Relaxed structures: NaSr2SbO

In NaSr2SbO, every Na atom was replaced by K or Cs. Each began in the structure of NaSr2SbO, and the atoms and the lattice relaxed within its symmetry.

NaSr2SbO (P4/mmm), relaxed in PBEsol (Quantum ESPRESSO):
{"group": "P4/mmm", "cell": {"a": 5.031, "c": 4.744}, "sites": [["Na", "1a", 0, 0, 0], ["O", "1b", 0, 0, 0.5], ["Sb", "1c", 0.5, 0.5, 0], ["Sr", "2e", 0, 0.5, 0.5]]}

NaSr2SbO (P4/mmm), relaxed in AM05 (ABINIT):
{"group": "P4/mmm", "cell": {"a": 5.048, "c": 4.762}, "sites": [["Na", "1a", 0, 0, 0], ["O", "1b", 0, 0, 0.5], ["Sb", "1c", 0.5, 0.5, 0], ["Sr", "2e", 0, 0.5, 0.5]]}

NaSr2SbO (P4/mmm), relaxed in ωB97X (VASP):
{"group": "P4/mmm", "cell": {"a": 5.123, "c": 4.785}, "sites": [["Na", "1a", 0, 0, 0], ["O", "1b", 0, 0, 0.5], ["Sb", "1c", 0.5, 0.5, 0], ["Sr", "2e", 0, 0.5, 0.5]]}

NaSr2SbO (P4/mmm), relaxed in HSE06 (VASP):
{"group": "P4/mmm", "cell": {"a": 5.084, "c": 4.773}, "sites": [["Na", "1a", 0, 0, 0], ["O", "1b", 0, 0, 0.5], ["Sb", "1c", 0.5, 0.5, 0], ["Sr", "2e", 0, 0.5, 0.5]]}

NaSr2SbO (P4/mmm), relaxed in vdW-DF-C09 (SIESTA):
{"group": "P4/mmm", "cell": {"a": 5.042, "c": 4.721}, "sites": [["Na", "1a", 0, 0, 0], ["O", "1b", 0, 0, 0.5], ["Sb", "1c", 0.5, 0.5, 0], ["Sr", "2e", 0, 0.5, 0.5]]}

KSr2SbO (P4/mmm), relaxed in PBEsol (Quantum ESPRESSO):
{"group": "P4/mmm", "cell": {"a": 5.071, "c": 5.072}, "sites": [["K", "1a", 0, 0, 0], ["O", "1b", 0, 0, 0.5], ["Sb", "1c", 0.5, 0.5, 0], ["Sr", "2e", 0, 0.5, 0.5]]}

KSr2SbO (P4/mmm), relaxed in AM05 (ABINIT):
{"group": "P4/mmm", "cell": {"a": 5.094, "c": 5.101}, "sites": [["K", "1a", 0, 0, 0], ["O", "1b", 0, 0, 0.5], ["Sb", "1c", 0.5, 0.5, 0], ["Sr", "2e", 0, 0.5, 0.5]]}

KSr2SbO (P4/mmm), relaxed in ωB97X (VASP):
{"group": "P4/mmm", "cell": {"a": 5.159, "c": 5.134}, "sites": [["K", "1a", 0, 0, 0], ["O", "1b", 0, 0, 0.5], ["Sb", "1c", 0.5, 0.5, 0], ["Sr", "2e", 0, 0.5, 0.5]]}

KSr2SbO (P4/mmm), relaxed in HSE06 (VASP):
{"group": "P4/mmm", "cell": {"a": 5.135, "c": 5.134}, "sites": [["K", "1a", 0, 0, 0], ["O", "1b", 0, 0, 0.5], ["Sb", "1c", 0.5, 0.5, 0], ["Sr", "2e", 0, 0.5, 0.5]]}

KSr2SbO (P4/mmm), relaxed in vdW-DF-C09 (SIESTA):
{"group": "P4/mmm", "cell": {"a": 5.071, "c": 5.053}, "sites": [["K", "1a", 0, 0, 0], ["O", "1b", 0, 0, 0.5], ["Sb", "1c", 0.5, 0.5, 0], ["Sr", "2e", 0, 0.5, 0.5]]}

CsSr2SbO (P4/mmm), unstable to distortion according to a learned potential, relaxed in PBEsol (Quantum ESPRESSO):
{"group": "P4/mmm", "cell": {"a": 5.198, "c": 5.423}, "sites": [["Cs", "1a", 0, 0, 0], ["O", "1b", 0, 0, 0.5], ["Sb", "1c", 0.5, 0.5, 0], ["Sr", "2e", 0, 0.5, 0.5]]}

CsSr2SbO (P4/mmm), unstable to distortion according to a learned potential, relaxed in HSE06 (VASP):
{"group": "P4/mmm", "cell": {"a": 5.269, "c": 5.486}, "sites": [["Cs", "1a", 0, 0, 0], ["O", "1b", 0, 0, 0.5], ["Sb", "1c", 0.5, 0.5, 0], ["Sr", "2e", 0, 0.5, 0.5]]}

CsSr2SbO (P4/mmm), unstable to distortion according to a learned potential, relaxed in vdW-DF-C09 (SIESTA):
{"group": "P4/mmm", "cell": {"a": 5.19, "c": 5.404}, "sites": [["Cs", "1a", 0, 0, 0], ["O", "1b", 0, 0, 0.5], ["Sb", "1c", 0.5, 0.5, 0], ["Sr", "2e", 0, 0.5, 0.5]]}
